Orthorhombic Sc4NSe3 from first principles

This crystal was built from Sc4CSe3 (Cmmm) by replacing C by N.

Method
The geometry is from r2SCAN (our DFT code, 500 eV cutoff) under symmetry constraints. Values from PBEsol (our DFT code) and the machine-learned potential MACE-MPA-0 follow a separate relaxation.

Computing times, on virtual CPUs of a shared AMD EPYC server
Method | k-points | One run
r2SCAN (our DFT code) | 6×6×10 | 69 s on 1 CPU
PBEsol (our DFT code) | 6×6×10 | 37 s on 1 CPU
TM (VASP) | 6×6×10 | not given
r2SCAN+D3(BJ) (our DFT code) | 6×6×10 | 36 s on 1 CPU
HSE06 (our DFT code) | 5×5×8 | 70 s on 4 CPUs
MACE-MPA-0 | n/a | under 1 s on 1 CPU
One run is the wall time to compute the 8-atom cell from scratch, at fixed geometry with those k-points, plus any analysis of its bands, orbitals and charges, which differs between methods.

The resistivity is only the part that phonons cause in a perfect, ordered crystal, by the Boltzmann equation with harmonic phonons and no thermal expansion. In tests, half of 74 compounds measured 1.1 to 2 times r2SCAN's value, or 1.2 to 2.1 times PBEsol's, in part from their defects. A quarter measured more, carbides often several times as much, and a few about a third less than was computed. The mean over directions is the inverse of the mean conductivity, and is near a polycrystal's value.

Structure
The crystal is orthorhombic (Cmmm). Its primitive cell in extended XYZ format, in Å:
8
Lattice="3.7711 -5.2769 0 3.7711 5.2769 0 0 0 3.6318" pbc="T T T"
N 3.771 0 1.816
Sc 2.235 0 0
Sc 5.307 0 0
Sc 3.771 -2.241 1.816
Sc 3.771 2.241 1.816
Se 0 0 1.816
Se 1.886 2.638 0
Se 1.886 -2.638 0

Properties
Method | Formation energy (eV/atom) | Volume per atom (Å³) | Resistivity from phonons at 300 K (mean over directions), in μΩ cm | Bulk modulus (GPa)
r2SCAN | −1.822 | 18.07 | 64.0 | n/a
PBEsol | −1.698 | 17.47 | 48.6 | 105
MACE-MPA-0 | −1.629 | 18.13 | n/a | 92

It has no band gap in r2SCAN, and the states at the Fermi level are mainly Sc d. It has none in HSE06 either.

Stability
At 0 K, r2SCAN finds no imaginary vibration in a supercell of 128 atoms.